Relaxed structures: Si9C

Films of Si9C with (11-20) faces were cut to different thicknesses. Each has the bulk's composition, and bare surfaces. Indices refer to the conventional cell of the ordered crystal (R3m). On the cubic axes of the simpler crystal in which C and Si aren't told apart, (11-20) is of the type {110}. The in-plane lattice was held at the bulk's, and all atoms relaxed.

Si9C (R3m), relaxed in PBEsol:
{"group": "R3m", "cell": {"a": 3.698, "c": 45.762}, "sites": [["C", "3a", 0, 0, 0.0511], ["Si", "3a", 0, 0, 0.0929], ["Si", "3a", 0, 0, 0.2518], ["Si", "3a", 0, 0, 0.303], ["Si", "3a", 0, 0, 0.4454], ["Si", "3a", 0, 0, 0.4965], ["Si", "3a", 0, 0, 0.6549], ["Si", "3a", 0, 0, 0.706], ["Si", "3a", 0, 0, 0.8486], ["Si", "3a", 0, 0, 0.8998]]}

The (11-20) surface of Si9C (R3m), 3.7 Å film, relaxed in PBEsol:
20
Lattice="15.4026 0.0001 0 -0.8879 6.3433 0 0 0 14.8491" pbc="T T F"
Si 3.465 1.65 6.13
Si 9.858 0.823 6.226
Si 6.128 4.56 6.187
Si -0.186 5.165 6.241
Si 1.517 0.821 7.136
Si 4.242 3.596 7.238
Si 7.87 0.113 7.289
Si 13.183 4.676 7.294
Si 10.76 2.602 7.434
C 12.553 2.953 7.356
Si 10.316 5.773 7.415
C 12.109 6.125 7.493
Si 4.686 0.425 7.611
Si 13.627 1.504 7.555
Si 7.426 3.284 7.56
Si 1.073 3.993 7.713
Si 0.258 1.993 8.608
Si 9.414 3.995 8.623
Si 6.572 1.389 8.662
Si 3.021 4.822 8.719

The (11-20) surface of Si9C (R3m), 5.5 Å film, relaxed in PBEsol:
30
Lattice="15.4026 0.0001 0 -0.8879 6.3433 0 0 0 16.6981" pbc="T T F"
Si 10.303 0.251 6.141
Si 3.629 1.352 6.095
Si -0.211 5.187 6.059
Si 6.249 4.182 6.178
Si 1.45 0.902 6.936
Si 10.694 2.394 7.042
Si 4.104 3.487 6.986
Si 7.189 6.208 6.991
Si 13.109 4.881 7.107
C 12.426 3.079 7.545
Si 4.424 1.027 8.349
Si 6.793 1.31 8.349
Si 13.552 1.729 8.349
Si 0.359 2.382 8.349
Si 7.127 3.714 8.349
Si 9.435 3.878 8.349
Si 0.467 4.78 8.349
Si 2.921 4.993 8.349
Si 10.301 6.119 8.349
C 12.239 6.133 8.349
C 12.426 3.079 9.153
Si 13.109 4.881 9.591
Si 10.694 2.394 9.656
Si 4.104 3.487 9.712
Si 7.189 6.208 9.707
Si 1.45 0.902 9.763
Si 6.249 4.182 10.521
Si 10.303 0.251 10.558
Si 3.629 1.352 10.603
Si -0.211 5.187 10.639

The (11-20) surface of Si9C (R3m), 7.4 Å film, relaxed in PBEsol:
40
Lattice="15.4026 0.0001 0 -0.8879 6.3433 0 0 0 18.5472" pbc="T T F"
Si 10.083 0.532 5.954
Si 3.622 1.41 5.998
Si 6.498 4.094 6.079
Si -0.297 5.085 6.184
Si 1.476 0.803 6.809
Si 4.299 3.501 6.84
Si 7.071 6.258 6.803
Si 10.739 2.497 7.126
C 12.475 3.03 7.315
Si 13.061 4.81 7.375
C 12.015 6.246 7.746
Si 13.528 1.623 7.769
Si 10.166 6.11 7.992
Si 4.442 0.775 8.147
Si 0.777 4.409 8.173
Si 6.76 1.174 8.327
Si 0.334 2.105 8.339
Si 7.272 3.469 8.259
Si 3.104 4.794 8.367
Si 9.578 3.882 8.561
Si 10.022 0.711 9.987
Si 3.548 1.623 10.18
Si 6.316 4.345 10.22
Si -0.11 5.277 10.208
Si 7.716 0.298 10.288
Si 1.221 1.237 10.375
Si 3.998 3.946 10.4
Si 10.61 2.938 10.555
C 12.459 3.074 10.802
Si 13.084 4.795 10.779
Si 13.505 1.638 11.173
C 12.031 6.202 11.232
Si 10.295 5.669 11.421
Si 4.742 0.329 11.708
Si 7.515 3.086 11.744
Si 1.032 3.974 11.738
Si 0.147 1.913 12.363
Si 6.942 0.922 12.468
Si 3.178 4.582 12.549
Si 9.639 3.704 12.593
